Relaxed structures: ZnGeO3

In ZnGeO3, one Zn atom in 8 was replaced by Rh or Ta. All runs used one cell of 40 atoms, in which the atoms and the lattice relaxed.

Rh substituting for Zn in ZnGeO3 (R-3), 1 in 8, spin-polarized, relaxed in r2SCAN:
{"group": "R3", "cell": {"a": 9.945, "c": 13.957}, "sites": [["Ge", "3a", 0, 0, 0.35], ["Ge", "3a", 0, 0, 0.6567], ["Ge", "9b", 0.0005, 0.5002, 0.3419], ["Ge", "9b", 0.0017, 0.5005, 0.656], ["O", "9b", 0.0072, 0.1899, 0.0725], ["O", "9b", 0.0072, 0.689, 0.0753], ["O", "9b", 0.0144, 0.1592, 0.7418], ["O", "9b", 0.0196, 0.347, 0.5889], ["O", "9b", 0.0221, 0.8482, 0.5902], ["O", "9b", 0.1517, 0.6746, 0.5887], ["O", "9b", 0.1586, 0.1486, 0.2614], ["O", "9b", 0.1752, 0.0219, 0.4114], ["Rh", "3a", 0, 0, 0.1482], ["Zn", "3a", 0, 0, 0.8689], ["Zn", "9b", 0.1672, 0.8313, 0.4649], ["Zn", "9b", 0.1677, 0.8321, 0.1991]]}

Rh substituting for Zn in ZnGeO3 (R-3), 1 in 8, spin-polarized, relaxed in PBEsol:
{"group": "R3", "cell": {"a": 9.982, "c": 13.906}, "sites": [["Ge", "3a", 0, 0, 0.3504], ["Ge", "3a", 0, 0, 0.6566], ["Ge", "9b", 0.0001, 0.5002, 0.3425], ["Ge", "9b", 0.002, 0.5008, 0.6555], ["O", "9b", 0.0076, 0.1874, 0.0738], ["O", "9b", 0.0082, 0.6886, 0.0755], ["O", "9b", 0.0145, 0.1591, 0.7429], ["O", "9b", 0.0201, 0.3468, 0.5887], ["O", "9b", 0.0225, 0.8481, 0.5896], ["O", "9b", 0.1521, 0.6752, 0.5877], ["O", "9b", 0.157, 0.1476, 0.2592], ["O", "9b", 0.1762, 0.0222, 0.4118], ["Rh", "3a", 0, 0, 0.149], ["Zn", "3a", 0, 0, 0.8696], ["Zn", "9b", 0.1674, 0.8313, 0.4646], ["Zn", "9b", 0.1682, 0.3366, 0.1997]]}

Ta substituting for Zn in ZnGeO3 (R-3), 1 in 8, relaxed in r2SCAN:
{"group": "R3", "cell": {"a": 10.125, "c": 13.966}, "sites": [["Ge", "3a", 0, 0, 0.3909], ["Ge", "3a", 0, 0, 0.6575], ["Ge", "9b", 0.1631, 0.8268, 0.9859], ["Ge", "9b", 0.1653, 0.8315, 0.6731], ["O", "9b", 0.0065, 0.6798, 0.0662], ["O", "9b", 0.0202, 0.1615, 0.7407], ["O", "9b", 0.0242, 0.3538, 0.5941], ["O", "9b", 0.0275, 0.8552, 0.5866], ["O", "9b", 0.1507, 0.4472, 0.087], ["O", "9b", 0.1513, 0.6744, 0.586], ["O", "9b", 0.1646, 0.0079, 0.0743], ["O", "9b", 0.1659, 0.1527, 0.2453], ["Ta", "3a", 0, 0, 0.1531], ["Zn", "3a", 0, 0, 0.8736], ["Zn", "9b", 0.1699, 0.3465, 0.2071], ["Zn", "9b", 0.1721, 0.3454, 0.4619]]}

Ta substituting for Zn in ZnGeO3 (R-3), 1 in 8, relaxed in PBEsol:
{"group": "R3", "cell": {"a": 10.151, "c": 13.955}, "sites": [["Ge", "3a", 0, 0, 0.3881], ["Ge", "3a", 0, 0, 0.6573], ["Ge", "9b", 0.0001, 0.5018, 0.3396], ["Ge", "9b", 0.1631, 0.827, 0.9861], ["O", "9b", 0.0066, 0.66, 0.7337], ["O", "9b", 0.0198, 0.1611, 0.7414], ["O", "9b", 0.0238, 0.3534, 0.5934], ["O", "9b", 0.0277, 0.855, 0.5858], ["O", "9b", 0.1512, 0.4474, 0.0879], ["O", "9b", 0.1516, 0.6747, 0.5856], ["O", "9b", 0.1638, 0.1518, 0.2455], ["O", "9b", 0.1639, 0.0076, 0.0748], ["Ta", "3a", 0, 0, 0.1525], ["Zn", "3a", 0, 0, 0.8736], ["Zn", "9b", 0.1704, 0.3464, 0.2078], ["Zn", "9b", 0.1715, 0.3447, 0.4612]]}
